Mn2P2As3Cl3 (P31m)

The starting structure is that of MnPS3 (C2/m), with S replaced by equal parts of As and Cl in one ordered arrangement.

Method
Structure relaxed by rev-vdW-DF2 in the program VASP.

Computing times, on virtual CPUs of a shared server
Method | k-points | One run
rev-vdW-DF2 (VASP) | 6×6×6 | 2.5 min on 8 CPUs
One run is the wall time to compute the 10-atom cell from scratch, at fixed geometry with those k-points, plus any analysis of its bands, orbitals and charges, which differs between methods.

The density of states is a broadened average over interpolated bands, and can be 20% or more from the value at the Fermi level itself. The formation energy's elemental references include antiferromagnetic fcc Mn and orthorhombic P. The spins were started parallel, and another order may lie lower.

Structure
Trigonal, P31m (No. 157), with a = 6.635 Å, c = 5.533 Å
P 1a (0, 0, 0.049), 1a (0, 0, 0.541)
Cl 3c (0, 0.5477, 0.801)
Mn 2b (1/3, 2/3, 0.068)
As 3c (0, 0.2989, 0.291)

Properties
Property | rev-vdW-DF2
Formation energy (eV/atom) | −0.321
Spin moment per atom (μB) | 0.87
Volume per atom (Å³) | 21.09
Density of states at E_F (states/eV per atom) | 0.17

It has no band gap in rev-vdW-DF2, and the states at the Fermi level are mainly Mn d and As p.